WMo3S6Se2 (Pm)

This crystal was built from TaMo3S6Se2 (Pm; itself made from MoS2 by substitution) by replacing Ta by W.

Our DFT code relaxed the cell in PBE+D3(BJ), with our DFT code's soft PAW datasets, plane waves to 420 eV, Gaussian smearing of 0.1 eV. That geometry also served for r2SCAN (GPAW).

Computing times, on virtual CPUs of a shared Intel Xeon (Granite Rapids) server
Method | k-points | One run
PBE+D3(BJ) (our DFT code) | 5×9×3 | 4.2 min on 1 CPU
r2SCAN (GPAW) | 5×9×3 | not given
One run is the wall time to compute the 12-atom cell from scratch, at fixed geometry with those k-points, plus any analysis of its bands, orbitals and charges, which differs between methods.

Spin-orbit coupling is left out of the properties listed below, though the crystal holds W. The formation energy's elemental references include the S8 molecule.

Monoclinic, Pm (No. 6), with a = 5.506 Å, b = 3.183 Å, c = 12.294 Å, β = 90.0°
S 1b (0.169, 1/2, 0.3797), 1b (0.833, 1/2, 0.8774), 1b (0.167, 1/2, 0.1259), 1a (0.332, 0, 0.6253), 1a (2/3, 0, 0.3771), 1a (0.331, 0, 0.8800)
Se 1b (0.833, 1/2, 0.6121), 1a (0.668, 0, 0.1127)
Mo 1b (0.837, 1/2, 0.2527), 1b (0.169, 1/2, 0.7521), 1a (0.331, 0, 0.2523)
W 1a (0.662, 0, 0.7526)

W has 4 S at 2.40 and 2 Se at 2.53 Å.

Property | PBE+D3(BJ) | r2SCAN
Band gap (eV) | 0.75 | 0.85
Formation energy (eV/atom) | −0.914 | n/a
Volume per atom (Å³) | 17.96 | n/a
Harmonic-mean hole mass (m_e) | 0.75 | 0.73

In PBE+D3(BJ) the gap is indirect; the valence edge is mainly Mo d and S p. The tight-binding model GFN1-xTB disagrees on the harmonic-mean hole mass, giving 0.97 m_e.